Relaxed structures: Hg3AsS4Br

In Hg3AsS4Br, one Hg atom in 12 was replaced by Cu, Ga or Bi. All runs used one cell of 36 atoms, in which the atoms and the lattice relaxed.

Hg3AsS4Br (P63mc), relaxed in PBEsol:
{"group": "P6_3mc", "cell": {"a": 7.442, "c": 9.294}, "sites": [["As", "2a", 0, 0, 0.4834], ["Br", "2b", "1/3", "2/3", 0.2796], ["Hg", "6c", 0.008, 0.504, 0.9991], ["S", "2b", "1/3", "2/3", 0.8608], ["S", "6c", 0.1498, 0.2996, 0.6156]]}

Hg3AsS4Br (P63mc), relaxed in HSE06 (doubtful: it relaxed to a cell whose proportions differ from the given one's by over 8%):
{"group": "P6_3mc", "cell": {"a": 7.489, "c": 10.129}, "sites": [["As", "2a", 0, 0, 0.4883], ["Br", "2b", "1/3", "2/3", 0.2938], ["Hg", "6c", 0.0048, 0.5024, 0.9974], ["S", "2b", "1/3", "2/3", 0.8761], ["S", "6c", 0.1492, 0.2984, 0.6058]]}

Cu substituting for Hg in Hg3AsS4Br (P63mc), 1 in 12, spin-polarized, relaxed in PBEsol:
36
Lattice="7.4037 0.0119 0.0429 -3.6916 6.4177 -0.0429 0.1097 -0.0633 18.5999" pbc="T T T"
As 7.32 0.06 0.391
Cu 2.133 3.055 0.392
S 0.283 4.123 1.089
Br 3.707 2.146 2.071
S -1.934 5.403 3.443
S 0.074 1.884 3.498
S 2.117 5.424 3.498
Hg 3.762 0.025 4.627
Hg 1.954 3.158 4.618
Hg 5.572 3.159 4.627
As -3.608 6.37 4.674
S 3.763 2.114 5.921
Br 0.045 4.26 6.627
S 1.716 0.939 8.186
S 5.785 0.947 8.207
S 3.757 4.474 8.186
Hg -1.757 3.207 9.261
Hg 1.862 3.211 9.287
Hg 0.056 6.348 9.261
As 7.445 -0.012 9.452
S 0.042 4.262 10.557
Br 3.738 2.128 11.334
S -2.008 5.446 12.791
S 0.022 1.922 12.851
S 2.059 5.45 12.851
Hg 3.698 0.065 13.968
Hg 1.903 3.188 13.983
Hg 5.505 3.194 13.968
As 7.423 0.001 14.109
S 3.712 2.143 15.279
Br -0.042 4.31 15.936
S 5.873 0.896 17.582
S 1.764 1.05 17.898
S 3.685 4.377 17.898
Hg -1.594 3.228 18.532
Hg 0.12 6.196 18.532

Cu substituting for Hg in Hg3AsS4Br (P63mc), 1 in 12, spin-polarized, relaxed in r2SCAN:
36
Lattice="7.4653 0.012 0.0458 -3.7222 6.4712 -0.0458 0.1139 -0.0657 19.331" pbc="T T T"
As 7.372 0.066 0.367
Cu 2.192 3.057 0.435
S 0.312 4.142 1.031
Br 3.764 2.149 2.115
S -1.95 5.448 3.636
S 0.078 1.892 3.69
S 2.143 5.469 3.69
Hg 3.798 0.017 4.836
Hg 1.978 3.18 4.803
Hg 5.628 3.185 4.836
As -3.636 6.421 4.839
S 3.795 2.131 6.105
Br 0.051 4.293 6.876
S 1.72 0.945 8.553
S 5.834 0.954 8.578
S 3.785 4.521 8.553
Hg -1.776 3.238 9.632
Hg 0.051 6.403 9.632
Hg 1.872 3.241 9.655
As 7.502 -0.009 9.799
S 0.038 4.3 10.92
Br 3.761 2.151 11.757
S -2.04 5.5 13.333
S 0.012 1.934 13.394
S 2.075 5.506 13.394
Hg 3.72 0.073 14.511
Hg 1.91 3.22 14.522
Hg 5.54 3.225 14.511
As 7.476 0.006 14.638
S 3.731 2.168 15.816
Br -0.056 4.354 16.533
S 5.94 0.892 18.281
S 1.778 1.039 18.627
S 3.733 4.424 18.627
Hg -1.59 3.25 19.218
Hg 0.134 6.235 19.218

Cu substituting for Hg in Hg3AsS4Br (P63mc), 1 in 12, spin-polarized, relaxed in HSE06 (doubtful: it relaxed to a cell whose proportions differ from the given one's by over 8%):
36
Lattice="7.4599 0.01 0.0663 -3.7213 6.4655 -0.0663 0.1589 -0.0918 20.4144" pbc="T T T"
As 7.419 0.034 0.4
Cu 2.241 3.023 0.511
S 0.327 4.128 0.959
Br 3.819 2.112 2.129
S -1.932 5.432 3.935
S 0.105 1.875 3.977
S 2.168 5.447 3.977
Hg -1.787 3.167 5.09
Hg 1.996 3.164 5.086
As -3.619 6.407 5.101
Hg 0.103 6.439 5.09
S 3.816 2.114 6.363
Br 0.075 4.274 7.143
S 1.729 0.937 9.108
S 5.841 0.945 9.144
S 3.791 4.51 9.108
Hg -1.787 3.221 10.181
Hg 1.894 3.224 10.216
Hg 0.056 6.412 10.181
As 7.505 -0.016 10.354
S 0.04 4.294 11.425
Br 3.761 2.145 12.294
S -2.055 5.503 14.133
S 0.001 1.94 14.195
S 2.059 5.504 14.195
Hg 3.705 0.058 15.329
Hg 1.872 3.236 15.347
Hg 5.541 3.238 15.329
As 7.448 0.017 15.449
S 3.714 2.173 16.581
Br -0.058 4.351 17.332
S 6.05 0.824 19.382
S 1.86 0.969 19.718
S 3.83 4.38 19.718
Hg -1.515 3.174 20.251
Hg 0.233 6.201 20.251

Ga substituting for Hg in Hg3AsS4Br (P63mc), 1 in 12, relaxed in PBEsol:
36
Lattice="7.4012 0.0678 -0.0143 -3.6419 6.4435 0.0143 -0.0393 0.0227 18.7579" pbc="T T T"
Ga 2.146 3.102 0.246
As -3.589 6.413 0.293
S 0.295 4.171 1.132
Br 3.564 2.283 2.06
S -0.047 1.965 3.604
S -2.004 5.498 3.618
S 2.034 5.569 3.604
Hg 1.83 3.284 4.708
Hg 3.64 0.107 4.761
As 7.359 0.092 4.799
Hg 5.487 3.306 4.761
S 3.658 2.229 5.995
Br -0.035 4.361 6.773
S 1.619 1.007 8.297
S 5.684 1.059 8.303
S 3.696 4.606 8.297
Hg -1.804 3.272 9.406
Hg 1.811 3.295 9.373
Hg 0.024 6.438 9.406
As 7.361 0.091 9.512
S 0.002 4.34 10.692
Br 3.678 2.217 11.453
S -0.031 1.961 12.98
S -2.026 5.511 12.959
S 2.046 5.557 12.98
Hg 3.629 0.154 14.005
Hg 1.867 3.263 14.027
Hg 5.44 3.291 14.005
As 7.362 0.091 14.181
S 3.678 2.217 15.352
Br -0.063 4.377 16.138
S 5.835 0.972 17.64
S 1.698 1.14 17.873
S 3.621 4.471 17.873
Hg -1.624 3.24 18.548
Hg 0.142 6.298 18.548

Ga substituting for Hg in Hg3AsS4Br (P63mc), 1 in 12, relaxed in r2SCAN:
36
Lattice="7.4599 0.0696 -0.0293 -3.6696 6.4953 0.0293 -0.0764 0.0441 19.5265" pbc="T T T"
As -3.579 6.443 0.242
Ga 2.204 3.104 0.284
S 0.331 4.185 1.085
Br 3.555 2.324 2.142
S -0.084 1.993 3.821
S -2.052 5.562 3.845
S 2.022 5.641 3.821
Hg 1.817 3.327 4.911
Hg 3.638 0.126 4.984
As 7.389 0.111 4.976
Hg 5.5 3.352 4.984
S 3.653 2.267 6.202
Br -0.052 4.407 7.048
S 1.602 1.023 8.68
S 5.709 1.081 8.679
S 3.705 4.665 8.68
Hg -1.838 3.311 9.807
Hg 1.806 3.334 9.759
Hg 0.004 6.501 9.807
As 7.396 0.107 9.859
S -0.014 4.384 11.081
Br 3.688 2.247 11.894
S -0.056 1.982 13.547
S -2.072 5.573 13.522
S 2.045 5.623 13.547
Hg 3.63 0.173 14.553
Hg 1.851 3.308 14.595
Hg 5.455 3.334 14.553
As -0.058 0.033 14.737
S 3.686 2.248 15.894
Br -0.123 4.448 16.77
S 5.886 0.979 18.352
S 1.721 1.2 18.636
S 3.612 4.475 18.636
Hg -1.64 3.27 19.268
Hg 0.138 6.351 19.268

Bi substituting for Hg in Hg3AsS4Br (P63mc), 1 in 12, relaxed in PBEsol:
36
Lattice="7.4984 0.0504 -0.0893 -3.7056 6.519 0.0893 -0.2406 0.1389 18.4679" pbc="T T T"
As -3.508 6.405 0.16
S -0.218 4.505 1.462
Br 3.61 2.295 1.923
S -0.195 2.059 3.63
S 1.913 5.709 3.63
S -2.251 5.679 3.69
Hg 3.537 0.17 4.636
Hg 5.414 3.421 4.636
Hg 1.72 3.387 4.655
As 7.293 0.169 4.773
S 3.587 2.309 5.864
Br -0.147 4.464 6.727
S 1.53 1.069 8.185
S 5.67 1.106 8.152
S 3.632 4.709 8.185
Hg 1.715 3.39 9.21
As 7.371 0.124 9.331
Hg -1.924 3.368 9.277
Hg -0.087 6.552 9.277
S -0.094 4.434 10.554
Br 3.652 2.271 11.285
S -0.1 1.997 12.818
S 2.013 5.657 12.818
S -2.136 5.613 12.924
Hg 3.656 0.201 13.71
Hg 5.447 3.303 13.71
Hg 1.85 3.312 13.751
As -3.819 6.585 14.151
S 3.667 2.262 15.088
Br 0.054 4.348 16.059
S 1.554 0.98 17.21
S 3.721 4.733 17.21
S 5.682 1.099 17.333
Bi 1.667 3.417 18.321
Hg -1.894 3.306 18.485
Hg -0.017 6.557 18.485
